Computed properties of Ni4AuSn3 (P4/mmm)

This crystal was derived from Ni4AuGa3 (P4/mmm) by replacing Ga by Sn.

The geometry is from r2SCAN (our DFT code, 500 eV cutoff) under symmetry constraints. Single-point runs followed with the hybrid HSE06 (our DFT code) and the hybrid HSE12s+SOC (our DFT code). Values from PBEsol (our DFT code) follow a separate relaxation.

Computing times, on virtual CPUs of a shared AMD EPYC server
Method | k-points | One run
r2SCAN (our DFT code) | 9×9×6 | 57 s on 1 CPU
r2SCAN (VASP) | 9×9×6 | not given
PBEsol (our DFT code) | 9×9×6 | 34 s on 1 CPU
OFR2 (VASP) | 9×9×6 | not given
r2SCAN+rVV10 (our DFT code) | 9×9×6 | 33 s on 1 CPU
HSE06 (our DFT code) | 7×7×5 | 58 s on 6 CPUs
HSE12s+SOC (our DFT code) | 7×7×5 | 1.7 min on 16 CPUs
PBEsol+DMFT (w2dynamics) | 10×10×6 | not given
One run is the wall time to compute the 8-atom cell from scratch, at fixed geometry with those k-points, plus any analysis of its bands, orbitals and charges, which differs between methods. DMFT's k-points and times are for primitive cells, which can have fewer atoms, and one run covers its bands and all the iterations of its loop.

A machine-learned potential finds that this structure, once disturbed, distorts and gains at least 7 meV per atom. The properties listed below are for a state with no moment on Ni. HSE06 tends to make a metal's bands too wide and its moments too large, so a GGA is often nearer to measurement. HSE12s+SOC tends to make a metal's bands too wide and its moments too large, so a GGA is often nearer to measurement. HSE12s is a refit of the screened hybrid HSE06, with more exact exchange of half the range. The density of states is a broadened average over interpolated bands, and can be 20% or more from the value at the Fermi level itself.

data_Ni4AuSn3
_symmetry_space_group_name_H-M 'P4/mmm'
_symmetry_Int_Tables_number 123
_cell_length_a 4.406
_cell_length_b 4.406
_cell_length_c 6.164
_cell_angle_alpha 90
_cell_angle_beta 90
_cell_angle_gamma 90
loop_
_atom_site_label
_atom_site_fract_x
_atom_site_fract_y
_atom_site_fract_z
Ni1 0 0.5 0.2623
Sn1 0 0 0.5
Sn2 0.5 0.5 0
Sn3 0.5 0.5 0.5
Au1 0 0 0

At 0 K, PBEsol finds it unstable, with imaginary vibration at the zone centre (down to 28i cm⁻¹).

Property | Method and value
Formation energy (eV/atom) | r2SCAN gives 0.008, PBEsol gives −0.105
Volume per atom (Å³) | r2SCAN gives 14.96, PBEsol gives 14.81
Bulk modulus (GPa) | PBEsol gives 146
Density of states at E_F (states/eV per atom) | r2SCAN gives 0.42, HSE06 gives 0.29, PBEsol gives 0.45, HSE12s+SOC gives 0.28
Shear modulus (GPa) | PBEsol gives 29
Debye temperature from elasticity (K) | PBEsol gives 223
Highest phonon at Γ (cm⁻¹) | PBEsol gives 205

It has no band gap in r2SCAN. It has none in HSE06 or HSE12s+SOC either. Dynamical mean-field theory (PBEsol+DMFT in w2dynamics; U = 8.5 eV and J = 0.93 eV on Ni d) describes the paramagnet at 600 K. Such results depend on U and J. The paramagnet is a Fermi liquid. It has a mass enhancement of 1.2 and no large unscreened d moment.